HfPdAgAl (P-43m)

This crystal was built from HfPdAuAl (F-43m) by replacing Au by Ag, then rearranging the Pd and Ag atoms into a pattern of space group P-43m.

We optimised the atoms and lattice with plane-wave r2SCAN in our DFT code, keeping the symmetry. We then ran the hybrid HSE06 (our DFT code) on the result. For comparison we relaxed it with the machine-learned potential MACE-MPA-0.

Computing times, on virtual CPUs of a shared AMD EPYC server
Method | k-points | One run
r2SCAN (our DFT code) | 5×5×5 | 66 s on 1 CPU
r2SCAN (GPAW) | 5×5×5 | not given
MVS (VASP) | 5×5×5 | not given
revTPSS (VASP) | 5×5×5 | not given
HSE06 (our DFT code) | 5×5×5 | 1.9 min on 12 CPUs
MACE-MPA-0 | n/a | under 1 s on 1 CPU
One run is the wall time to compute the 16-atom cell from scratch, at fixed geometry with those k-points, plus any analysis of its bands, orbitals and charges, which differs between methods.

HSE06 tends to make a metal's bands too wide and its moments too large, so a GGA is often nearer to measurement. The density of states is a broadened average over interpolated bands, and can be 20% or more from the value at the Fermi level itself. The k-mesh alone can make changes of about 3% in the density of states, so its trend here is hardly resolved.

{"space_group": "P-43m (No. 215)", "abc_angstrom": [6.474, 6.474, 6.474], "angles": [90, 90, 90], "sites": [["Al", "4e", 0.2527, 0.2527, 0.2527], ["Pd", "3c", 0, 0.5, 0.5], ["Ag", "1a", 0, 0, 0], ["Hf", "4e", 0.2574, 0.2574, 0.7426], ["Ag", "3d", 0, 0, 0.5], ["Pd", "1b", 0.5, 0.5, 0.5]]}

Property | r2SCAN | HSE06 | MACE-MPA-0
Formation energy (eV/atom) | −0.477 | n/a | −0.484
Volume per atom (Å³) | 16.96 | n/a | 17.32
Density of states within 0.4 eV of E_F (states/eV per atom) | 0.39 | 0.31 | n/a

It has no band gap in r2SCAN. It has none in HSE06 either.

At 0 K, MACE-MPA-0 finds it unstable, with imaginary vibration at the zone centre (down to 28i cm⁻¹).